Relaxed structures: InGaO3

The amount of Zn in InGaO3 was varied, by putting it in place of one Ga atom in cells of 40 and 20 atoms. In each cell the atoms and the lattice relaxed.

Zn substituting for Ga in InGaO3 (C2/m), 12.5% Zn, spin-polarized, relaxed in PBEsol:
40
Lattice="5.169 1.622 5.9795 -6.5189 4.863 -0.1289 -1.3534 -6.4876 5.8527" pbc="T T T"
Ga -1.444 0.003 1.201
O -0.531 1.607 1.487
In -4.935 3.243 1.728
O -2.819 0.001 2.468
O -2.821 3.233 2.475
O -5.052 1.627 3.242
O 1.442 -0.016 3.37
In -2.942 -1.628 3.987
In -2.937 1.626 3.988
In -2.95 4.871 3.983
O -7.321 0.001 4.221
O -0.813 -1.629 4.389
O -0.808 1.624 4.389
Ga 0.103 -3.243 4.651
Ga 0.085 -0.004 4.658
Ga 0.099 3.244 4.651
O -3.297 -3.256 5.286
O -3.305 -0.001 5.25
O -3.298 3.253 5.286
O 3.21 1.623 5.43
O -5.933 -1.625 6.273
O 0.62 -3.256 6.405
O 0.599 -0.002 6.413
O 0.62 3.255 6.404
Ga -2.799 -3.272 7.05
Ga -2.801 3.265 7.05
Zn -2.794 -0.002 7.065
O -1.875 -1.696 7.366
O -1.875 1.693 7.374
O 4.626 0.014 7.465
In 0.252 -4.869 7.718
In 0.236 -1.629 7.704
In 0.242 1.628 7.702
O -4.213 -0.006 8.387
O 2.343 -1.612 8.456
O 0.103 -3.238 9.223
O 0.111 0 9.214
In 2.221 -3.252 9.963
O -2.159 -1.623 10.207
Ga -1.253 -0.001 10.49

Zn substituting for Ga in InGaO3 (C2/m), 25% Zn, spin-polarized, relaxed in PBEsol:
20
Lattice="-0.0012 -6.5093 0.0009 6.5517 1.6285 0.1288 -1.3563 3.2536 5.8363" pbc="T T T"
O 1.976 -3.257 0.534
O 1.942 0.003 0.546
Ga 5.107 -1.629 1.346
Zn 5.107 1.63 1.347
O 6.046 -3.203 1.659
O 6.037 -0.052 1.654
In 1.607 -1.632 1.838
In 1.623 -4.876 1.853
O 3.706 -1.629 2.586
O 3.672 1.629 2.658
O 1.454 -0.012 3.349
O 1.462 -3.242 3.366
In 3.575 0.007 4.1
In 3.582 3.247 4.105
O -0.822 -1.627 4.343
O -0.811 1.627 4.342
Ga 0.088 -3.251 4.626
Ga 0.093 -0.004 4.62
O 3.252 -1.626 5.363
O 3.248 1.626 5.426
